Crystal record: BaMgSn2O6 (P4/mmm)

BaMgSn2O6 was modelled from BaTiO3 (P4mm) by replacing 50% of the Ba by Sr in an ordered pattern, then rearranging the Sr and Ba atoms into a pattern of space group P4/mmm, then replacing Ti by Sn, then replacing Sr by Mg.

How was it computed?
We optimised the atoms and lattice with plane-wave r2SCAN in VASP, keeping the symmetry. We then ran the hybrid HSE06@PBE (GPAW) on the result. For comparison we relaxed it with PBEsol (Quantum ESPRESSO) and the machine-learned potential MACE-MPA-0.

Computing times, on virtual CPUs of a shared Intel Xeon server
Method | k-points | One run
r2SCAN (VASP) | 4×4×6 | not given
PBEsol (Quantum ESPRESSO) | 4×4×6 | 2.6 min on 2 CPUs
LAK (VASP) | 4×4×6 | not given
HSE06@PBE (GPAW) | 3×3×4 | not given
MACE-MPA-0 | n/a | under 1 s on 1 CPU
One run is the wall time to compute the 10-atom cell from scratch, at fixed geometry with those k-points, plus any analysis of its bands, orbitals and charges, which differs between methods.

A machine-learned potential finds that this structure, once disturbed, distorts and gains at least 170 meV per atom.

Where are the atoms?
Tetragonal, P4/mmm (No. 123), with a = 5.751 Å, c = 4.041 Å
O 4j (0.241, 0.241, 0), 2e (0, 1/2, 1/2)
Sn 2f (0, 1/2, 0)
Mg 1b (0, 0, 1/2)
Ba 1d (1/2, 1/2, 1/2)

Sn has 6 O at 2.02 to 2.03 Å.

What is known of its stability?
At 0 K, MACE-MPA-0 finds it unstable, with imaginary vibration at the zone centre (down to 222i cm⁻¹).

What does the calculation predict?
Method | Band gap (eV) | Formation energy (eV/atom) | Volume per atom (Å³) | Harmonic-mean electron mass (m_e)
r2SCAN | 2.06 | −2.090 | 13.37 | 0.220
HSE06@PBE | 2.97 | n/a | n/a | n/a
PBEsol | 1.26 | −1.925 | 13.34 | n/a
MACE-MPA-0 | n/a | −1.960 | 13.75 | n/a

In r2SCAN the gap is indirect; the valence edge is mainly O p; the conduction edge is mainly Sn s and O s.